Relaxed structures from a DFT study of K on C's site in SiC (F-43m)

They can include metastable forms and reference structures, such as a clean host or a free molecule. Learned potentials proposed many of the starting structures, and made any amorphous part.

A periodic cell (C35KSi36, charge +1, net moment 2 μB), relaxed in HSE06:
72
Lattice="0 -4.3567 8.7134 8.7134 0 4.3567 -4.3567 8.7134 0" pbc="T T T"
K 1.105 1.089 1.101
C -1.122 3.301 1.053
Si -2.218 4.383 2.193
Si 0.038 6.489 2.181
Si 2.623 -0.446 2.624
Si -0.447 2.634 2.617
C 1.065 -1.111 3.298
C -1.104 1.069 3.295
C 3.296 1.111 3.287
C 1.122 3.286 3.285
C -1.095 5.45 3.271
C 3.264 5.412 3.258
C 1.087 7.616 3.262
Si 4.35 4.345 4.348
Si 2.164 6.499 4.338
Si 0.002 0.01 4.376
Si 4.402 -0.007 4.391
Si 2.181 2.189 4.365
Si 6.52 2.188 4.353
Si -0.016 4.368 4.391
Si -2.176 6.501 4.403
C 3.272 -1.086 5.443
C 1.087 1.111 5.435
C 3.268 3.269 5.443
C 1.093 5.443 5.449
C 5.425 5.458 5.441
C 5.463 1.102 5.464
C -1.097 3.268 5.474
C -3.279 5.427 5.464
C 3.243 7.603 5.48
Si -0.007 -2.173 6.522
Si 4.394 -2.159 6.522
Si 2.193 0.037 6.509
Si 6.541 0.007 6.542
Si -0.007 2.187 6.547
Si 4.352 2.198 6.537
Si -2.186 4.346 6.541
Si 2.182 4.354 6.538
Si 4.348 6.527 6.538
C 1.053 -1.061 7.589
C 5.476 -1.083 7.62
C -1.093 1.089 7.625
C 3.272 1.111 7.616
C -3.248 3.238 7.609
C 1.088 3.266 7.622
C 5.422 3.275 7.628
C -1.068 5.408 7.601
C 3.266 5.448 7.624
Si 2.618 -1.736 8.252
Si 6.547 -2.17 8.705
Si -0.005 0.012 8.705
Si 4.388 0.026 8.688
Si -2.187 2.161 8.713
Si 2.179 2.183 8.695
Si 6.507 2.206 8.746
Si 0.012 4.354 8.704
Si 4.339 4.354 8.708
C 5.437 -3.265 9.781
C 3.295 -1.079 9.817
C 7.624 -1.085 9.801
C 1.106 1.068 9.79
C 5.449 1.088 9.806
C -1.065 3.238 9.779
C 3.259 3.261 9.779
Si 4.378 -2.179 10.882
Si 2.185 -0.011 10.882
Si 6.537 -0.002 10.895
Si 4.332 2.148 10.866
Si 2.154 4.34 10.855
C 7.591 -3.231 11.953
C 5.445 -1.091 11.977
Si 3.9 3.916 12.624

A periodic cell (C35KSi36, net moment 1 μB), relaxed in HSE06:
72
Lattice="0 -4.3567 8.7134 8.7134 0 4.3567 -4.3567 8.7134 0" pbc="T T T"
K 1.088 1.056 1.088
C -1.123 3.303 1.057
Si -2.217 4.382 2.194
Si 0.03 6.497 2.185
Si 2.641 -0.457 2.644
Si -0.451 2.63 2.622
C 1.057 -1.107 3.304
C -1.109 1.067 3.3
C 3.292 1.126 3.288
C 1.119 3.284 3.284
C -1.097 5.444 3.272
C 3.262 5.391 3.258
C 1.071 7.615 3.26
Si 6.526 2.188 4.349
Si 4.349 4.345 4.347
Si 2.186 6.521 4.319
Si -0.001 0.008 4.377
Si 4.388 -0.014 4.379
Si 2.181 2.19 4.364
Si -0.013 4.372 4.39
Si -2.174 6.512 4.397
C 1.087 1.111 5.437
C 3.268 3.27 5.446
C 1.099 5.449 5.44
C 5.425 5.462 5.442
C 3.269 -1.089 5.452
C 5.462 1.098 5.459
C -1.095 3.269 5.468
C -3.277 5.428 5.462
C 3.243 7.604 5.489
Si -0.01 -2.171 6.524
Si 4.398 -2.162 6.52
Si 2.195 0.031 6.512
Si 6.542 0.002 6.54
Si -0.009 2.188 6.544
Si 4.354 2.195 6.535
Si -2.183 4.344 6.54
Si 2.179 4.361 6.534
Si 4.344 6.536 6.54
C 1.055 -1.06 7.591
C 5.474 -1.082 7.623
C -1.09 1.088 7.625
C 3.272 1.109 7.614
C -3.223 3.243 7.608
C 1.084 3.267 7.617
C 5.422 3.274 7.625
C -1.062 5.408 7.599
C 3.266 5.452 7.623
Si 2.619 -1.739 8.253
Si 6.544 -2.173 8.711
Si -0.003 0.011 8.706
Si 4.391 0.031 8.695
Si -2.182 2.169 8.711
Si 2.18 2.185 8.689
Si 6.503 2.206 8.749
Si 0.015 4.355 8.712
Si 4.337 4.355 8.704
C 5.444 -3.272 9.79
C 3.298 -1.079 9.816
C 7.623 -1.082 9.803
C 1.107 1.068 9.792
C 5.44 1.098 9.816
C -1.061 3.237 9.777
C 3.258 3.261 9.753
Si 4.381 -2.182 10.882
Si 2.187 -0.015 10.881
Si 6.533 0.003 10.894
Si 4.308 2.181 10.892
Si 2.185 4.315 10.882
C 7.599 -3.215 11.956
C 5.446 -1.089 11.979
Si 3.875 3.883 12.585

A periodic cell (C35KSi36, charge -1), relaxed in HSE06:
72
Lattice="0 -4.3567 8.7134 8.7134 0 4.3567 -4.3567 8.7134 0" pbc="T T T"
C -1.122 3.303 1.044
K 1.1 1.097 1.091
Si -2.196 4.361 2.21
Si 0.032 6.492 2.182
Si 2.644 -0.456 2.64
Si -0.474 2.648 2.641
C 1.067 -1.11 3.304
C -1.098 1.051 3.299
C 3.294 1.123 3.286
C 1.125 3.285 3.289
C 3.262 5.395 3.259
C -1.1 5.463 3.273
C 1.071 7.616 3.257
Si 6.528 2.194 4.35
Si 4.351 4.349 4.349
Si 2.178 6.514 4.327
Si 0.006 0.008 4.379
Si 4.393 -0.01 4.379
Si -2.195 2.214 4.373
Si 2.177 2.188 4.365
Si -0.025 4.359 4.38
Si -2.174 6.509 4.402
C 3.271 -1.082 5.425
C 1.097 1.104 5.444
C 3.267 3.274 5.442
C 1.086 5.456 5.445
C 5.43 5.456 5.449
C 5.465 1.102 5.463
C -1.098 3.265 5.48
C -3.278 5.426 5.467
C 3.244 7.599 5.488
Si -0.011 -2.168 6.53
Si 4.372 -2.144 6.543
Si 2.218 0.005 6.537
Si 6.552 -0.002 6.545
Si -0.006 2.185 6.543
Si 4.351 2.206 6.538
Si -2.182 4.338 6.547
Si 2.172 4.369 6.528
Si 4.349 6.534 6.538
C 1.041 -1.063 7.592
C 5.491 -1.084 7.619
C -1.094 1.09 7.623
C 3.273 1.13 7.612
C -3.235 3.234 7.607
C 1.086 3.269 7.619
C 5.409 3.279 7.63
C -1.068 5.391 7.604
C 3.266 5.453 7.624
Si 2.649 -1.711 8.225
Si 6.546 -2.168 8.708
Si -0.008 0.003 8.699
Si 4.367 0.007 8.674
Si -2.186 2.164 8.713
Si 2.181 2.187 8.687
Si 0.011 4.354 8.708
Si 4.333 4.353 8.705
C 5.443 -3.272 9.789
C 3.296 -1.082 9.833
C 7.623 -1.084 9.804
C 1.108 1.064 9.789
C 5.439 1.097 9.798
C -1.06 3.233 9.778
C 3.256 3.261 9.759
Si 4.376 -2.176 10.88
Si 2.189 -0.025 10.886
Si 6.527 0.009 10.884
Si 4.316 2.168 10.879
Si 2.183 4.316 10.882
C 7.593 -3.218 11.954
C 5.446 -1.087 11.977
Si 3.871 3.883 12.589

A periodic cell (C35KSi36, charge +1), relaxed in HSE06:
72
Lattice="0 -4.3567 8.7134 8.7134 0 4.3567 -4.3567 8.7134 0" pbc="T T T"
C -1.176 3.328 1.057
Si -0.257 2.162 2.146
Si -2.227 4.382 2.187
Si 0.062 6.463 2.205
Si 2.657 -0.526 2.758
C 1.061 3.181 3.165
C 1.037 -1.13 3.329
C -1.166 1.081 3.33
C 3.336 1.096 3.319
C -1.1 5.41 3.28
C 3.247 5.434 3.259
C 1.115 7.609 3.28
Si 2.167 2.182 4.329
Si 6.482 2.218 4.342
Si -0.017 4.295 4.331
Si -0.028 0.016 4.376
Si 4.427 -0.004 4.409
Si 8.452 0.039 4.394
Si 4.33 4.37 4.355
Si -2.191 6.466 4.425
Si 2.167 6.498 4.351
C 1.065 1.13 5.42
C 3.25 3.269 5.426
C 1.095 5.4 5.399
C 3.259 -1.089 5.451
C 5.463 1.109 5.481
C -1.113 3.277 5.47
C -3.3 5.425 5.488
C 5.405 5.468 5.46
C 3.186 7.588 5.488
Si -0.036 -2.166 6.533
Si 2.167 0.078 6.481
Si -0.023 2.199 6.546
Si 4.349 2.21 6.531
Si 2.175 4.345 6.532
Si 0.06 6.525 6.489
Si 4.323 6.535 6.55
Si 6.509 -0.003 6.574
Si -2.202 4.364 6.572
C 5.446 -1.087 7.635
C 1.033 -1.032 7.572
C -1.117 1.125 7.64
C 3.267 1.126 7.615
C 1.088 3.262 7.625
C 5.423 3.285 7.635
C -1.035 5.439 7.581
C 3.246 5.443 7.633
C -3.317 3.359 7.738
Si 2.65 -1.647 8.146
Si 6.529 -2.168 8.715
Si -0.029 0.025 8.714
Si 4.41 0.082 8.713
Si 2.18 2.187 8.715
Si 6.502 2.215 8.749
Si 0.033 4.342 8.715
Si 4.329 4.356 8.725
Si -2.207 2.202 8.761
K 1.972 -3.272 9.812
C 5.433 -3.265 9.795
C 7.597 -1.07 9.813
C 3.326 -1.043 9.765
C 1.106 1.061 9.789
C -1.029 3.213 9.849
C 3.251 3.274 9.818
C 5.435 1.153 9.852
Si 4.393 -2.158 10.886
Si 2.177 -0.025 10.859
Si 6.52 0.032 10.908
Si 4.33 2.219 10.939
Si 2.15 4.356 10.879
C 7.537 -3.223 11.947
C 5.417 -1.056 11.976

A periodic cell (C35KSi36, charge +4, net moment 1 μB), relaxed in DD-RSH-CAM:
72
Lattice="0 -4.3567 8.7134 8.7134 0 4.3567 -4.3567 8.7134 0" pbc="T T T"
K 1.12 1.07 1.117
C -1.112 3.291 1.069
Si -2.242 4.404 2.186
Si 0.047 6.48 2.176
Si 2.596 -0.42 2.597
Si -0.399 2.585 2.565
C 1.072 -1.108 3.29
C -1.102 1.089 3.287
C 3.29 1.103 3.283
C 1.102 3.282 3.278
C -1.093 5.44 3.272
C 3.261 5.427 3.256
C 1.094 7.615 3.264
Si 4.347 4.34 4.347
Si 2.144 6.478 4.341
Si 0.005 0.011 4.383
Si 4.412 0.001 4.402
Si 2.177 2.183 4.376
Si 6.507 2.181 4.358
Si -0.013 4.388 4.411
Si -2.18 6.489 4.412
C 3.273 -1.088 5.45
C 1.076 1.114 5.437
C 3.265 3.266 5.441
C 5.421 5.454 5.431
C 5.458 1.106 5.463
C -1.099 3.272 5.464
C -3.284 5.428 5.458
C 1.102 5.432 5.457
C 3.251 7.613 5.459
Si -0.002 -2.18 6.508
Si 6.525 0.02 6.532
Si 2.186 0.063 6.487
Si 4.352 2.195 6.534
Si 2.192 4.342 6.548
Si -2.196 4.361 6.526
Si 4.354 6.515 6.534
Si 0.058 6.552 6.502
Si -0.008 2.188 6.551
C 1.069 -1.07 7.598
C 5.464 -1.08 7.618
C -1.094 1.09 7.628
C 3.273 1.095 7.618
C -3.264 3.247 7.613
C 1.085 3.269 7.624
C 5.436 3.272 7.629
C -1.078 5.435 7.607
C 3.268 5.449 7.62
Si 2.565 -1.779 8.307
Si 6.551 -2.17 8.703
Si 0.001 0.026 8.71
Si 4.407 0.045 8.691
Si -2.188 2.151 8.718
Si 2.176 2.182 8.696
Si 0.021 4.359 8.708
Si 4.34 4.357 8.708
Si 6.488 2.203 8.765
C 5.44 -3.256 9.777
C 3.288 -1.08 9.803
C 7.628 -1.086 9.8
C 1.105 1.074 9.785
C 5.457 1.076 9.815
C -1.072 3.245 9.785
C 3.261 3.259 9.793
Si 4.334 2.127 10.844
Si 2.131 4.347 10.829
Si 4.386 -2.183 10.881
Si 2.175 0.008 10.873
Si 6.548 -0.014 10.905
C 7.599 -3.252 11.961
C 5.444 -1.095 11.976
Si 3.957 3.972 12.676

A periodic cell (C35KSi36, charge +3), relaxed in DD-RSH-CAM:
72
Lattice="0 -4.3567 8.7134 8.7134 0 4.3567 -4.3567 8.7134 0" pbc="T T T"
K 1.133 1.059 1.125
C -1.117 3.293 1.063
Si -2.238 4.398 2.185
Si 0.041 6.485 2.178
Si 2.619 -0.445 2.621
Si -0.408 2.603 2.576
C 1.065 -1.11 3.293
C -1.102 1.09 3.287
C 3.295 1.107 3.285
C 1.111 3.285 3.28
C -1.093 5.434 3.271
C 3.261 5.425 3.256
C 1.098 7.614 3.264
Si 4.347 4.341 4.346
Si 2.148 6.484 4.341
Si 0.003 0.011 4.377
Si 4.407 -0.002 4.397
Si 2.183 2.187 4.369
Si 6.509 2.183 4.355
Si -0.013 4.381 4.405
Si -2.179 6.494 4.406
C 1.078 1.115 5.433
C 3.267 3.267 5.442
C 5.421 5.457 5.433
C 3.272 -1.089 5.454
C 5.459 1.104 5.463
C -1.099 3.272 5.468
C -3.282 5.427 5.46
C 1.1 5.434 5.455
C 3.249 7.613 5.465
Si -0.004 -2.178 6.511
Si 6.53 0.019 6.537
Si 2.185 0.058 6.491
Si 4.353 2.196 6.535
Si 2.191 4.343 6.548
Si -2.195 4.357 6.533
Si 4.351 6.522 6.538
Si 0.054 6.552 6.509
Si -0.009 2.189 6.55
C 1.063 -1.067 7.593
C 5.468 -1.079 7.618
C -1.094 1.09 7.626
C 3.272 1.098 7.617
C -3.265 3.245 7.613
C 1.085 3.267 7.623
C 5.431 3.273 7.628
C -1.076 5.429 7.606
C 3.267 5.448 7.621
Si 2.575 -1.767 8.29
Si 6.55 -2.169 8.702
Si -0.002 0.022 8.707
Si 4.403 0.04 8.69
Si -2.186 2.157 8.715
Si 2.175 2.181 8.696
Si 0.014 4.354 8.704
Si 4.339 4.357 8.708
Si 6.492 2.206 8.76
C 5.437 -3.258 9.775
C 3.292 -1.079 9.802
C 7.626 -1.085 9.799
C 1.104 1.071 9.787
C 5.455 1.079 9.814
C -1.07 3.242 9.78
C 3.259 3.259 9.79
Si 4.334 2.132 10.849
Si 2.134 4.348 10.834
Si 4.381 -2.181 10.883
Si 2.179 0.003 10.875
Si 6.547 -0.013 10.904
C 7.594 -3.248 11.957
C 5.444 -1.094 11.976
Si 3.942 3.962 12.667

A periodic cell (C35KSi36, charge +2, net moment 1 μB), relaxed in DD-RSH-CAM:
72
Lattice="0 -4.3567 8.7134 8.7134 0 4.3567 -4.3567 8.7134 0" pbc="T T T"
K 1.146 1.126 1.135
C -1.115 3.301 1.057
Si -2.216 4.391 2.197
Si 0.048 6.489 2.183
Si 2.619 -0.439 2.619
Si -0.431 2.636 2.611
C 1.072 -1.106 3.299
C -1.096 1.083 3.297
C 3.303 1.107 3.292
C 1.125 3.296 3.295
C 3.27 5.433 3.266
C -1.085 5.452 3.277
C 1.107 7.619 3.269
Si 0.009 0.017 4.383
Si 4.414 0.001 4.404
Si -2.203 2.213 4.399
Si 2.188 2.192 4.375
Si 6.52 2.192 4.364
Si 4.357 4.349 4.356
Si -0.007 4.378 4.403
Si -2.168 6.504 4.41
Si 2.153 6.488 4.352
C 3.28 -1.08 5.449
C 1.091 1.117 5.441
C 3.275 3.274 5.448
C 5.429 5.462 5.446
C 5.467 1.109 5.472
C -1.092 3.274 5.479
C -3.272 5.433 5.468
C 1.103 5.448 5.464
C 3.255 7.619 5.471
Si 0.006 -2.169 6.523
Si 4.401 -2.15 6.532
Si 2.199 0.048 6.512
Si 4.358 2.206 6.546
Si -2.181 4.36 6.543
Si 4.358 6.527 6.545
Si 6.542 0.021 6.55
Si 0.001 2.192 6.554
Si 2.193 4.353 6.55
C 1.061 -1.06 7.596
C 5.484 -1.078 7.626
C -1.09 1.096 7.631
C 3.278 1.116 7.624
C -3.259 3.249 7.619
C 1.093 3.272 7.631
C 5.432 3.281 7.636
C -1.067 5.418 7.61
C 3.274 5.453 7.629
Si 2.623 -1.728 8.266
Si 6.557 -2.161 8.708
Si 0.001 0.018 8.708
Si 4.393 0.029 8.693
Si -2.181 2.16 8.723
Si 2.183 2.186 8.703
Si 0.016 4.358 8.707
Si 4.348 4.361 8.714
C 5.443 -3.254 9.783
C 3.303 -1.072 9.83
C 7.632 -1.082 9.808
C 1.111 1.071 9.794
C 5.459 1.089 9.813
C -1.061 3.243 9.784
C 3.265 3.265 9.8
Si 2.141 4.351 10.842
Si 4.384 -2.172 10.89
Si 2.19 0 10.888
Si 6.547 -0.002 10.904
Si 4.345 2.134 10.853
C 7.601 -3.246 11.964
C 5.451 -1.088 11.984
Si 3.96 3.974 12.684

A periodic cell (C35KSi36, charge +1, net moment 2 μB), relaxed in DD-RSH-CAM:
72
Lattice="0 -4.3567 8.7134 8.7134 0 4.3567 -4.3567 8.7134 0" pbc="T T T"
K 1.105 1.089 1.101
C -1.122 3.3 1.053
Si -2.218 4.383 2.193
Si 0.038 6.489 2.181
Si 2.623 -0.445 2.623
Si -0.447 2.633 2.616
C 1.065 -1.111 3.298
C -1.103 1.068 3.295
C 3.295 1.112 3.286
C 1.122 3.286 3.285
C -1.096 5.449 3.271
C 3.264 5.412 3.258
C 1.087 7.617 3.262
Si 4.349 4.345 4.348
Si 2.164 6.499 4.338
Si 0.002 0.01 4.377
Si 4.402 -0.007 4.391
Si 2.181 2.189 4.365
Si 6.52 2.188 4.353
Si -0.016 4.369 4.392
Si -2.176 6.501 4.404
C 3.271 -1.086 5.443
C 1.086 1.111 5.436
C 3.268 3.269 5.443
C 1.093 5.443 5.449
C 5.425 5.458 5.441
C 5.462 1.102 5.464
C -1.097 3.268 5.474
C -3.279 5.427 5.464
C 3.243 7.603 5.48
Si -0.007 -2.173 6.522
Si 4.395 -2.159 6.523
Si 2.194 0.037 6.51
Si 6.541 0.007 6.542
Si -0.007 2.187 6.547
Si 4.352 2.199 6.537
Si -2.186 4.346 6.541
Si 2.182 4.354 6.538
Si 4.348 6.527 6.538
C 1.053 -1.062 7.59
C 5.476 -1.083 7.62
C -1.093 1.089 7.625
C 3.272 1.111 7.616
C -3.248 3.238 7.609
C 1.087 3.266 7.622
C 5.423 3.275 7.628
C -1.068 5.408 7.601
C 3.267 5.448 7.623
Si 2.618 -1.736 8.253
Si 6.547 -2.17 8.705
Si -0.005 0.012 8.705
Si 4.388 0.026 8.688
Si -2.187 2.161 8.713
Si 2.18 2.184 8.695
Si 6.507 2.206 8.746
Si 0.012 4.354 8.704
Si 4.339 4.354 8.707
C 5.438 -3.265 9.781
C 3.295 -1.079 9.818
C 7.625 -1.085 9.801
C 1.106 1.068 9.79
C 5.449 1.088 9.806
C -1.065 3.238 9.779
C 3.259 3.261 9.779
Si 4.378 -2.179 10.881
Si 2.185 -0.011 10.882
Si 6.537 -0.002 10.895
Si 4.332 2.149 10.866
Si 2.155 4.34 10.855
C 7.591 -3.231 11.953
C 5.445 -1.091 11.977
Si 3.901 3.916 12.624

A periodic cell (C35KSi36, net moment 1 μB), relaxed in DD-RSH-CAM:
72
Lattice="0 -4.3567 8.7134 8.7134 0 4.3567 -4.3567 8.7134 0" pbc="T T T"
K 1.09 1.057 1.09
C -1.123 3.302 1.057
Si -2.217 4.382 2.194
Si 0.03 6.498 2.185
Si 2.642 -0.457 2.645
Si -0.451 2.63 2.622
C 1.057 -1.106 3.304
C -1.108 1.065 3.3
C 3.291 1.127 3.288
C 1.12 3.283 3.284
C -1.098 5.445 3.271
C 3.262 5.392 3.258
C 1.073 7.615 3.26
Si 6.526 2.188 4.349
Si 4.349 4.345 4.347
Si 2.185 6.519 4.32
Si 0 0.008 4.377
Si 4.388 -0.014 4.378
Si 2.18 2.19 4.364
Si -0.014 4.371 4.39
Si -2.174 6.512 4.397
C 1.087 1.111 5.437
C 3.268 3.27 5.446
C 1.097 5.449 5.441
C 5.425 5.462 5.442
C 3.268 -1.089 5.452
C 5.462 1.098 5.459
C -1.095 3.269 5.469
C -3.277 5.427 5.462
C 3.243 7.603 5.488
Si -0.009 -2.171 6.523
Si 4.397 -2.161 6.521
Si 2.195 0.03 6.513
Si 6.542 0.002 6.54
Si -0.009 2.189 6.545
Si 4.354 2.195 6.535
Si -2.184 4.344 6.539
Si 2.179 4.361 6.534
Si 4.345 6.537 6.539
C 1.054 -1.061 7.591
C 5.474 -1.082 7.623
C -1.09 1.088 7.626
C 3.272 1.109 7.615
C -3.225 3.242 7.608
C 1.085 3.268 7.618
C 5.422 3.273 7.625
C -1.063 5.408 7.599
C 3.266 5.452 7.623
Si 2.618 -1.739 8.253
Si 6.545 -2.172 8.711
Si -0.003 0.011 8.707
Si 4.391 0.031 8.694
Si -2.182 2.169 8.711
Si 2.18 2.186 8.689
Si 6.503 2.206 8.748
Si 0.015 4.355 8.711
Si 4.337 4.354 8.704
C 5.444 -3.271 9.79
C 3.298 -1.079 9.817
C 7.623 -1.083 9.803
C 1.108 1.069 9.792
C 5.442 1.098 9.815
C -1.061 3.237 9.777
C 3.258 3.261 9.754
Si 4.38 -2.181 10.882
Si 2.186 -0.015 10.881
Si 6.534 0.002 10.895
Si 4.309 2.18 10.89
Si 2.183 4.316 10.881
C 7.599 -3.215 11.955
C 5.447 -1.089 11.979
Si 3.876 3.884 12.586

A periodic cell (C35KSi36, charge -1), relaxed in DD-RSH-CAM:
72
Lattice="0 -4.3567 8.7134 8.7134 0 4.3567 -4.3567 8.7134 0" pbc="T T T"
C -1.122 3.302 1.044
K 1.102 1.096 1.092
Si -2.197 4.362 2.209
Si 0.031 6.493 2.183
Si 2.645 -0.456 2.641
Si -0.473 2.646 2.64
C 1.066 -1.11 3.304
C -1.098 1.05 3.299
C 3.293 1.124 3.286
C 1.124 3.286 3.289
C 3.263 5.396 3.258
C -1.1 5.462 3.273
C 1.073 7.616 3.257
Si 6.528 2.193 4.35
Si 4.351 4.349 4.348
Si 2.178 6.513 4.328
Si 0.006 0.008 4.379
Si 4.392 -0.011 4.377
Si -2.195 2.213 4.374
Si 2.177 2.188 4.365
Si -0.024 4.361 4.381
Si -2.173 6.51 4.402
C 3.271 -1.082 5.427
C 1.096 1.104 5.444
C 3.267 3.273 5.441
C 1.086 5.456 5.446
C 5.43 5.457 5.449
C 5.464 1.101 5.462
C -1.098 3.265 5.479
C -3.278 5.426 5.467
C 3.243 7.599 5.487
Si -0.01 -2.167 6.53
Si 4.372 -2.144 6.543
Si 2.217 0.005 6.537
Si 6.551 -0.002 6.544
Si -0.006 2.185 6.543
Si 4.35 2.206 6.538
Si -2.182 4.338 6.546
Si 2.173 4.368 6.529
Si 4.349 6.535 6.538
C 1.041 -1.063 7.592
C 5.49 -1.084 7.619
C -1.094 1.09 7.623
C 3.273 1.13 7.612
C -3.235 3.234 7.607
C 1.085 3.269 7.619
C 5.41 3.279 7.63
C -1.068 5.391 7.603
C 3.267 5.453 7.624
Si 2.648 -1.711 8.226
Si 6.546 -2.167 8.707
Si -0.008 0.003 8.699
Si 4.367 0.007 8.674
Si -2.186 2.164 8.713
Si 2.181 2.188 8.687
Si 0.011 4.355 8.708
Si 4.334 4.353 8.704
C 5.443 -3.272 9.789
C 3.295 -1.083 9.834
C 7.624 -1.084 9.804
C 1.107 1.064 9.79
C 5.44 1.096 9.798
C -1.06 3.233 9.777
C 3.256 3.261 9.76
Si 4.376 -2.176 10.88
Si 2.188 -0.024 10.886
Si 6.528 0.008 10.885
Si 4.317 2.168 10.879
Si 2.182 4.316 10.881
C 7.593 -3.218 11.954
C 5.446 -1.088 11.978
Si 3.873 3.884 12.59

A periodic cell (C35KSi36, charge +1), relaxed in DD-RSH-CAM:
72
Lattice="0 -4.3567 8.7134 8.7134 0 4.3567 -4.3567 8.7134 0" pbc="T T T"
C -1.176 3.329 1.057
Si -0.257 2.166 2.15
Si -2.227 4.382 2.187
Si 0.062 6.464 2.204
Si 2.656 -0.526 2.757
C 1.062 3.183 3.167
C 1.037 -1.13 3.328
C -1.165 1.081 3.331
C 3.335 1.096 3.319
C -1.1 5.411 3.279
C 3.247 5.434 3.26
C 1.115 7.609 3.28
Si 2.167 2.182 4.329
Si 6.483 2.218 4.342
Si -0.017 4.296 4.331
Si -0.028 0.017 4.377
Si 4.428 -0.003 4.409
Si 8.452 0.036 4.39
Si 4.33 4.37 4.355
Si -2.191 6.466 4.426
Si 2.167 6.498 4.35
C 1.065 1.131 5.42
C 3.25 3.269 5.426
C 1.096 5.4 5.399
C 3.259 -1.089 5.451
C 5.464 1.109 5.482
C -1.114 3.277 5.47
C -3.299 5.425 5.488
C 5.405 5.467 5.46
C 3.186 7.588 5.488
Si -0.036 -2.166 6.533
Si 2.167 0.078 6.481
Si -0.023 2.199 6.547
Si 4.349 2.21 6.532
Si 2.175 4.345 6.532
Si 0.06 6.525 6.489
Si 4.323 6.535 6.549
Si 6.511 -0.003 6.575
Si -2.202 4.364 6.572
C 5.446 -1.087 7.635
C 1.033 -1.032 7.572
C -1.117 1.124 7.639
C 3.267 1.126 7.615
C 1.088 3.262 7.625
C 5.424 3.285 7.636
C -1.035 5.44 7.581
C 3.246 5.443 7.633
C -3.316 3.357 7.736
Si 2.65 -1.646 8.147
Si 6.529 -2.167 8.715
Si -0.029 0.026 8.714
Si 4.41 0.082 8.714
Si 2.179 2.188 8.715
Si 6.502 2.215 8.75
Si 0.032 4.343 8.715
Si 4.329 4.355 8.725
Si -2.207 2.201 8.76
K 1.969 -3.272 9.812
C 5.433 -3.265 9.795
C 7.597 -1.07 9.813
C 3.326 -1.043 9.766
C 1.107 1.061 9.789
C -1.03 3.213 9.848
C 3.251 3.274 9.818
C 5.435 1.152 9.852
Si 4.393 -2.159 10.886
Si 2.177 -0.025 10.859
Si 6.52 0.031 10.909
Si 4.33 2.218 10.938
Si 2.15 4.356 10.879
C 7.538 -3.224 11.946
C 5.417 -1.057 11.976
